Hexagonal ScZn2 from first principles

The starting structure is a calculated one from the Open Quantum Materials Database.

How was it computed?
We optimised the atoms and lattice with plane-wave r2SCAN in our DFT code, keeping the symmetry. For comparison we relaxed it with PBEsol (our DFT code).

Computing times, on virtual CPUs of a shared AMD EPYC server
Method | k-points | One run
r2SCAN (our DFT code) | 9×9×11 | 14 s on 1 CPU
r2SCAN (VASP) | 9×9×11 | not given
PBEsol (our DFT code) | 9×9×11 | 9.3 s on 1 CPU
rSCAN (GPAW) | 9×9×11 | not given
OFR2 (VASP) | 9×9×11 | not given
HSE06 (our DFT code) | 7×7×9 | 28 s on 2 CPUs
RPA@r2SCAN (VASP) | n/a | not given
One run is the wall time to compute the 3-atom cell from scratch, at fixed geometry with those k-points, plus any analysis of its bands, orbitals and charges, which differs between methods. The RPA's time for a cell covers about twenty starts of its program, on the primitive cell and several k-meshes, which count as one run.

The plasma energy is the unscreened one, from the bands' slopes on the Fermi surface, which was sampled on a fine grid of its own, and not on the k-mesh. It is not the plasmon's energy, which is shifted by transitions between bands. Among metals that have been measured, Drude fits to optical data mostly come within 10% of such values for simple and noble metals. They are up to about 40% lower for transition metals and their compounds, and lower still for strongly correlated ones. The mean over directions is a root mean square. The product ρλ of resistivity and mean free path follows from the Fermi surface alone, which was sampled on a fine grid of its own, and not on the k-mesh. It assumes one mean free path λ for all electrons, and gives neither ρ nor λ by itself. The smaller it is, the less resistivity a thin film's or wire's surfaces add. As a guide to real films it is rough: among metals that have been measured, fits to resistivity against thickness match it for some, and are larger for most, at times tenfold. The mean over directions is a harmonic one, and can be far from the value in any one direction: here the values in the basal plane and along c differ by a factor of up to 1.9.

Where are the atoms?
The crystal is hexagonal, P6/mmm (No. 191), with a = 4.311 Å, c = 3.184 Å. Its sites are Sc 1b (0, 0, 1/2); Zn 2c (1/3, 2/3, 0).

What does the calculation predict?
Property | r2SCAN | PBEsol
Formation energy (eV/atom) | −0.418 | −0.384
Volume per atom (Å³) | 17.08 | 16.66
Drude plasma energy (mean over directions), in eV | 5.69 | 5.65
Resistivity times mean free path, ρλ (mean over directions), in 10⁻¹⁶ Ω m² | 9.86 | 8.98

It has no band gap in r2SCAN, and the states at the Fermi level are mainly Sc d. It has none in HSE06 either.

What has been measured?
A sample of this composition has been made, with a cell that fits P63/mmc (Liu et al., 1996).

What is known of its stability?
At 0 K, PBEsol finds an imaginary vibration in a supercell of 192 atoms, which may only come from too few k-points. The RPA's numerical error is about 5 meV per atom in a crystal with a clear gap and 15 in one without, or at times three times that, so it doesn't resolve smaller differences. In RPA@r2SCAN (VASP), at the r2SCAN geometry, this crystal's formation energy from the elements is −0.350 eV/atom.